Relaxed structures: W3MoTe8

In W3MoTe8, a fraction x of the Te atoms was replaced by Se. Every composition used one cell of 12 atoms with 8 of these sites, and the atoms and the lattice relaxed.

W3MoTe7Se (Pm), relaxed in PBE+D3(BJ) (VASP) (doubtful):
{"group": "Pm", "cell": {"a": 6.215, "b": 3.459, "c": 13.419, "beta": 92.1}, "sites": [["Mo", "1a", 0.0469, 0, 0.9928], ["Se", "1b", 0.8166, 0.5, 0.0917], ["Te", "1a", 0.2015, 0, 0.5974], ["Te", "1a", 0.3254, 0, 0.1538], ["Te", "1a", 0.6511, 0, 0.8869], ["Te", "1a", 0.8304, 0, 0.33], ["Te", "1b", 0.147, 0.5, 0.8462], ["Te", "1b", 0.3296, 0.5, 0.3823], ["Te", "1b", 0.6984, 0.5, 0.6452], ["W", "1a", 0.5891, 0, 0.4962], ["W", "1b", 0.4215, 0.5, 0.0068], ["W", "1b", 0.9425, 0.5, 0.48]]}

W3MoTe3Se5 (Pm), relaxed in PBE+D3(BJ) (VASP) (doubtful):
{"group": "Pm", "cell": {"a": 6.084, "b": 3.34, "c": 13.009, "beta": 93.35}, "sites": [["Mo", "1a", 0.0223, 0, 0.0239], ["Se", "1a", 0.2098, 0, 0.4038], ["Se", "1a", 0.2654, 0, 0.8722], ["Se", "1a", 0.6403, 0, 0.1123], ["Se", "1a", 0.8952, 0, 0.6464], ["Se", "1b", 0.1444, 0.5, 0.1609], ["Te", "1b", 0.3861, 0.5, 0.6267], ["Te", "1b", 0.6957, 0.5, 0.3395], ["Te", "1b", 0.7603, 0.5, 0.8915], ["W", "1a", 0.6109, 0, 0.4955], ["W", "1b", 0.3866, 0.5, 0.0083], ["W", "1b", 0.9831, 0.5, 0.5095]]}

W3MoTe2Se6 (Pm), relaxed in PBE+D3(BJ) (VASP):
{"group": "Pm", "cell": {"a": 6.066, "b": 3.312, "c": 13.061, "beta": 98.18}, "sites": [["Mo", "1a", 0.0618, 0, 0.9882], ["Se", "1a", 0.2089, 0, 0.5985], ["Se", "1a", 0.3752, 0, 0.1412], ["Se", "1a", 0.7902, 0, 0.3506], ["Se", "1b", 0.1309, 0.5, 0.8515], ["Se", "1b", 0.7123, 0.5, 0.6415], ["Se", "1b", 0.8547, 0.5, 0.098], ["Te", "1a", 0.6396, 0, 0.8718], ["Te", "1b", 0.2835, 0.5, 0.3711], ["W", "1a", 0.5713, 0, 0.5033], ["W", "1b", 0.4363, 0.5, 0.0042], ["W", "1b", 0.9354, 0.5, 0.4893]]}
